Crystal record: Ca3Pd2In3Ge (P-62m)

The starting structure is a calculated one from the Open Quantum Materials Database.

How was it computed?
Our DFT code relaxed the cell in r2SCAN, with our DFT code's soft PAW datasets, plane waves to 500 eV, Gaussian smearing of 0.1 eV. A copy was also relaxed with PBEsol (our DFT code) and the machine-learned potential SevenNet-0.

Computing times, on virtual CPUs of a shared AMD EPYC server
Method | k-points | One run
r2SCAN (our DFT code) | 5×5×8 | 64 s on 1 CPU
r2SCAN (VASP) | 5×5×8 | not given
PBEsol (our DFT code) | 5×5×8 | 58 s on 1 CPU
r2SCAN+D3(BJ)-ATM (our DFT code) | 5×5×8 | 31 s on 1 CPU
HSE06 (our DFT code) | 5×5×8 | 48 s on 8 CPUs
HSE12s (our DFT code) | 5×5×8 | 53 s on 8 CPUs
SevenNet-0 | n/a | under 1 s on 1 CPU
One run is the wall time to compute the 9-atom cell from scratch, at fixed geometry with those k-points, plus any analysis of its bands, orbitals and charges, which differs between methods.

The density of states is a broadened average over interpolated bands, and can be 20% or more from the value at the Fermi level itself.

Where are the atoms?
The crystal is hexagonal (P-62m). Its primitive cell in POSCAR format:
Ca3Pd2In3Ge
1.0
7.6441 0 0
-3.822 6.62 0
0 0 4.1078
Ca Ge Pd In
3 1 2 3
Direct
0 0.5962 0
0.5962 0 0
0.4038 0.4038 0
0 0 0
0.6667 0.3333 0.5
0.3333 0.6667 0.5
0 0.2668 0.5
0.2668 0 0.5
0.7332 0.7332 0.5

What is known of its stability?
At 0 K, PBEsol finds no imaginary vibration at the zone centre.

What does the calculation predict?
Property | r2SCAN | PBEsol | SevenNet-0
Formation energy (eV/atom) | −0.655 | −0.607 | −0.596
Volume per atom (Å³) | 23.10 | 22.47 | 23.81
Bulk modulus (GPa) | n/a | 62 | 55
Density of states at E_F (states/eV per atom) | 0.36 | 0.39 | n/a
Shear modulus (GPa) | n/a | 31 | 14
Debye temperature from elasticity (K) | n/a | 263 | 184
Highest phonon at Γ (cm⁻¹) | n/a | 196 | 167

It has no band gap in r2SCAN. It has none in HSE06 or HSE12s either. With 7×7×11 k-points in place of 5×5×8, r2SCAN gives a density of states at E_F of 0.31 states/eV per atom.